Sn4PbHgSe6 (C2/m)

Sn4PbHgSe6 was derived from Sn5HgSe6 (C2/m) by replacing 20% of the Sn by Pb in an ordered pattern.

The geometry is from r2SCAN (VASP, 450 eV cutoff) under symmetry constraints. Single-point runs followed with the hybrid HSE06 (VASP). Values from PBEsol (VASP) and the machine-learned potential PET-MAD-S 1.6 follow a separate relaxation.

Computing times, on virtual CPUs of a shared Intel Xeon server
Method | k-points | One run
r2SCAN (VASP) | 6×6×5 | not given
r2SCAN (GPAW) | 6×6×5 | 7.8 min on 8 CPUs
PBEsol (VASP) | 6×6×5 | not given
HSE06 (VASP) | 6×6×6 | not given
PET-MAD-S 1.6 | n/a | under 1 s on 1 CPU
One run is the wall time to compute the 12-atom cell from scratch, at fixed geometry with those k-points, plus any analysis of its bands, orbitals and charges, which differs between methods. HSE06 (VASP) takes its exact exchange from every second k-point along each axis.

HSE06 tends to make a metal's bands too wide and its moments too large, so a GGA is often nearer to measurement. The density of states is a broadened average over interpolated bands, and can be 20% or more from the value at the Fermi level itself.

The crystal is monoclinic (C2/m). Its primitive cell in POSCAR format:
Sn4PbHgSe6
1.0
3.661 -6.3821 0.0036
3.661 6.3821 0.0036
-2.4287 0 6.9321
Se Pb Sn Hg
6 1 4 1
Direct
0.2419 0.2419 0.7538
0.7581 0.7581 0.2462
0.9228 0.5836 0.7524
0.0772 0.4164 0.2476
0.4164 0.0772 0.2476
0.5836 0.9228 0.7524
0.5 0.5 0.5
0.6653 0.3347 0
0.3347 0.6653 0
0.8323 0.1677 0.5
0.1677 0.8323 0.5
0 0 0

Property | r2SCAN | HSE06 | PBEsol | PET-MAD-S 1.6
Formation energy (eV/atom) | −0.395 | n/a | −0.393 | −0.410
Volume per atom (Å³) | 27.00 | n/a | 26.08 | 27.07
Density of states within 0.4 eV of E_F (states/eV per atom) | 0.23 | 0.14 | 0.27 | n/a

It has no band gap in r2SCAN. It has none in HSE06 either.

At 0 K, PET-MAD-S 1.6 finds it unstable, with imaginary vibration at the zone centre (down to 48i cm⁻¹). Its r2SCAN energy of mixing from Sn5HgSe6 and Pb5HgSe6 in the C2/m structure is +4 meV/atom.